Crystal record: GaBiSe2 (C2/c)

GaBiSe2 was modelled from AlBiS2 (C2/c) by replacing Al by Ga, then replacing S by Se.

The geometry is from PBEsol (VASP, 520 eV cutoff) under symmetry constraints. Values from the machine-learned potential MACE-MPA-0 and r2SCAN (VASP) follow a separate relaxation.

Computing times, on virtual CPUs of a shared Intel Xeon server
Method | k-points | One run
PBEsol (VASP) | 11×6×5 | 3.9 min on 4 CPUs
r2SCAN (VASP) | 11×6×5 | 4.8 min on 12 CPUs
MACE-MPA-0 | n/a | under 1 s on 1 CPU
One run is the wall time to compute the 8-atom cell from scratch, at fixed geometry with those k-points, plus any analysis of its bands, orbitals and charges, which differs between methods.

A machine-learned potential finds that this structure, once disturbed, distorts and gains at least 50 meV per atom. The density of states is a broadened average over interpolated bands, and can be 20% or more from the value at the Fermi level itself.

{"space_group": "C2/c (No. 15)", "abc_angstrom": [17.328, 3.668, 6.419], "angles": [90, 97.95, 90], "sites": [["Ga", "4d", 0.25, 0.75, 0], ["Se", "8f", 0.3334, 0.2599, 0.1981], ["Bi", "4e", 0, 0.1796, 0.75]]}

Formation energy (eV/atom): PBEsol gives −0.330, MACE-MPA-0 gives −0.326, r2SCAN gives −0.384
Volume per atom (Å³): PBEsol gives 25.26, MACE-MPA-0 gives 26.33, r2SCAN gives 25.84
Bulk modulus (GPa): MACE-MPA-0 gives 57
Density of states within 0.4 eV of E_F (states/eV per atom): PBEsol gives 0.18, r2SCAN gives 0.14

It has no band gap in PBEsol, and the states at the Fermi level are mainly Bi p and Se p.

At 0 K, MACE-MPA-0 finds it unstable, with imaginary vibration in a supercell of 32 atoms (down to 68i cm⁻¹).